VWO5 (I4mm)

VWO5 was derived from HfWO5 (I4mm; itself made from Ta2O5 by substitution) by replacing Hf by V.

We optimised the atoms and lattice with plane-wave PBE in GPAW, keeping the symmetry. For comparison we relaxed it with the machine-learned potential CHGNet 0.3.0.

Computing times, on virtual CPUs of a shared server
Method | k-points | One run
PBE (GPAW) | 8×8×8 | 2.3 min on 8 CPUs
CHGNet 0.3.0 | n/a | under 1 s on 1 CPU
One run is the wall time to compute the 7-atom cell from scratch, at fixed geometry with those k-points, plus any analysis of its bands, orbitals and charges, which differs between methods.

A machine-learned potential finds that this structure, once disturbed, distorts and gains at least 100 meV per atom. PBE often misses the gap of magnetic compounds like this one. The density of states is a broadened average over interpolated bands, and can be 20% or more from the value at the Fermi level itself. The spins were started parallel, and another order may lie lower.

Tetragonal, I4mm (No. 107), with a = 5.129 Å, c = 8.994 Å
O 2a (0, 0, 0.998), 8c (0.251, 0.251, 0.251)
V 2a (0, 0, 0.797)
W 2a (0, 0, 0.200)

At 0 K, CHGNet 0.3.0 finds it unstable, with imaginary vibration at the zone centre (down to 216i cm⁻¹).

Property | Method and value
Formation energy (eV/atom) | PBE gives −2.073
Spin moment per atom (μB) | PBE gives 0.04
Volume per atom (Å³) | PBE gives 16.90, CHGNet 0.3.0 gives 17.38
Density of states at E_F (states/eV per atom) | PBE gives 0.33

It has no band gap in PBE, and the states at the Fermi level are mainly V d and W d.